Crystal record: RhCo2Pt2Al5 (P4/mmm)

This crystal was modelled from RhCo2Ni2Al5 (P4/mmm; itself made from NiAl by substitution) by replacing Ni by Pt.

Method
Structure relaxed by r2SCAN in our DFT code. Relaxed separately: the hybrid HSE06 (our DFT code) and PBEsol (our DFT code).

Computing times, on virtual CPUs of a shared AMD EPYC server
Method | k-points | One run
r2SCAN (our DFT code) | 10×10×2 | 79 s on 1 CPU
PBEsol (our DFT code) | 10×10×2 | 46 s on 1 CPU
LAK (VASP) | 10×10×2 | not given
TM (VASP) | 10×10×2 | not given
HISS (our DFT code) | 10×10×2 | 43 s on 8 CPUs
HSE06 (our DFT code) | 10×10×2 | 40 s on 8 CPUs
PBEsol+DMFT (w2dynamics) | 12×12×2 | not given
One run is the wall time to compute the 10-atom cell from scratch, at fixed geometry with those k-points, plus any analysis of its bands, orbitals and charges, which differs between methods. DMFT's k-points and times are for primitive cells, which can have fewer atoms, and one run covers its bands and all the iterations of its loop.

r2SCAN: This metal's shear constants change too much with the k-mesh or smearing to give. r2SCAN tends to overstate a metal's moments. HSE06 tends to make a metal's bands too wide and its moments too large, so a GGA is often nearer to measurement. The density of states is a broadened average over interpolated bands, and can be 20% or more from the value at the Fermi level itself. The spins were started parallel, and another order may lie lower.

Structure
The crystal is tetragonal (P4/mmm). Its primitive cell in extended XYZ format, in Å:
10
Lattice="2.9268 0 0 0 2.9268 0 0 0 15.1765" pbc="T T T"
Al 1.463 1.463 0
Al 1.463 1.463 3.333
Al 1.463 1.463 6.061
Al 1.463 1.463 9.115
Al 1.463 1.463 11.843
Co 0 0 4.671
Co 0 0 10.505
Pt 0 0 13.502
Pt 0 0 1.674
Rh 0 0 7.588

Stability
At 0 K, PBEsol finds no imaginary vibration at the zone centre.

Properties
Formation energy (eV/atom): r2SCAN gives −0.844, PBEsol gives −0.829
Spin moment per atom (μB): r2SCAN gives 0.14, HSE06 gives 0.25, PBEsol gives 0.07
Volume per atom (Å³): r2SCAN gives 13.00, PBEsol gives 12.88
Bulk modulus (GPa): r2SCAN gives 188, PBEsol gives 198
Density of states at E_F (states/eV per atom): r2SCAN gives 0.37, HSE06 gives 0.21, PBEsol gives 0.43
Shear modulus (GPa): PBEsol gives 66

It has no band gap in r2SCAN. It has none in HISS or HSE06 either. Dynamical mean-field theory (PBEsol+DMFT in w2dynamics; U = 7.3 eV and J = 0.88 eV on Co d; U = 4.5 eV and J = 0.67 eV on Rh d) describes the paramagnet at 600 K. Such results depend on U and J. The paramagnet is a Fermi liquid. It has a mass enhancement of 1.4 and no large unscreened d moment.